Relaxed structures: Fe4Ni

In Fe4Ni, every Ni atom was replaced by Co, Pd or Pt. Each began in the structure of Fe4Ni, and the atoms and the lattice relaxed within its symmetry.

Fe4Ni (I4/mmm), spin-polarized, unstable to distortion according to a learned potential, relaxed in PBE (VASP):
{"group": "I4/mmm", "cell": {"a": 2.456, "c": 19.135}, "sites": [["Fe", "4e", 0, 0, 0.0952], ["Fe", "4e", 0, 0, 0.3021], ["Ni", "2b", 0, 0, 0.5]]}

Fe4Co (I4/mmm), spin-polarized, unstable to distortion according to a learned potential, relaxed in PBE (VASP):
{"group": "I4/mmm", "cell": {"a": 2.45, "c": 19.257}, "sites": [["Co", "2b", 0, 0, 0.5], ["Fe", "4e", 0, 0, 0.0962], ["Fe", "4e", 0, 0, 0.3017]]}

Fe4Pt (I4/mmm), spin-polarized, relaxed in PBE (VASP):
{"group": "I4/mmm", "cell": {"a": 2.902, "c": 15.069}, "sites": [["Fe", "4e", 0, 0, 0.1111], ["Fe", "4e", 0, 0, 0.2972], ["Pt", "2b", 0, 0, 0.5]]}

Fe4Pd (I4/mmm), held on the lattice of Fe4Ni, spin-polarized, relaxed in PBE (VASP):
{"group": "I4/mmm", "cell": {"a": 2.456, "c": 19.136}, "sites": [["Fe", "4e", 0, 0, 0.1036], ["Fe", "4e", 0, 0, 0.2991], ["Pd", "2b", 0, 0, 0.5]]}
